Crystal record: WMoSeTe3 (P-3m1)

The starting structure is that of MoTe2 (P6_3/mmc), with 1/4 of the Te replaced by Se and 1/2 of the Mo replaced by W in one ordered arrangement.

We optimised the atoms and lattice with plane-wave rev-vdW-DF2 in VASP, keeping the symmetry. We then ran r2SCAN (GPAW) on the result.

Computing times, on virtual CPUs of a shared server
Method | k-points | One run
rev-vdW-DF2 (VASP) | 10×10×1 | not given
r2SCAN (GPAW) | 10×10×1 | 4.8 min on 8 CPUs
One run is the wall time to compute the 12-atom cell from scratch, at fixed geometry with those k-points, plus any analysis of its bands, orbitals and charges, which differs between methods.

Spin-orbit coupling is left out of the properties listed below, though the crystal holds Te and W.

The crystal is trigonal, P-3m1 (No. 164), with a = 3.477 Å, c = 27.686 Å. Its sites are Se 2d (2/3, 1/3, 0.4439); Mo 2d (1/3, 2/3, 0.3859); Te 2d (1/3, 2/3, 0.0618), 2d (1/3, 2/3, 0.1952), 2d (2/3, 1/3, 0.3192); W 2d (2/3, 1/3, 0.1285).

Band gap (eV): rev-vdW-DF2 gives 0.33, r2SCAN gives 0.49
Formation energy (eV/atom): rev-vdW-DF2 gives −0.240
Volume per atom (Å³): rev-vdW-DF2 gives 24.16

In rev-vdW-DF2 the gap is indirect; the valence edge is mainly Mo d and Se p; the conduction edge is mainly W d and Mo d.